Relaxed structures: Nb3Sn

Shear strain was applied to Nb3Sn between [001] and [110]. The strain is the decrease of the right angle between them, in hundredths of a radian. Only the atoms relaxed in the strained cells.

Nb3Sn (Pm-3m), +1.2% shear strain between [001] and [110], relaxed in PBEsol (VASP):
{"group": "C2/m", "cell": {"a": 5.901, "b": 5.901, "c": 4.172, "beta": 90.69}, "sites": [["Nb", "2b", 0, 0.5, 0], ["Nb", "4f", 0.25, 0.25, 0.5], ["Sn", "2a", 0, 0, 0]]}

Nb3Sn (Pm-3m), +2.4% shear strain between [001] and [110], relaxed in PBEsol (VASP):
{"group": "C2/m", "cell": {"a": 5.901, "b": 5.901, "c": 4.173, "beta": 91.38}, "sites": [["Nb", "2b", 0, 0.5, 0], ["Nb", "4f", 0.25, 0.25, 0.5], ["Sn", "2a", 0, 0, 0]]}

Nb3Sn (Pm-3m), +3.6% shear strain between [001] and [110], relaxed in PBEsol (VASP):
{"group": "C2/m", "cell": {"a": 5.902, "b": 5.901, "c": 4.173, "beta": 92.06}, "sites": [["Nb", "2b", 0, 0.5, 0], ["Nb", "4f", 0.25, 0.25, 0.5], ["Sn", "2a", 0, 0, 0]]}
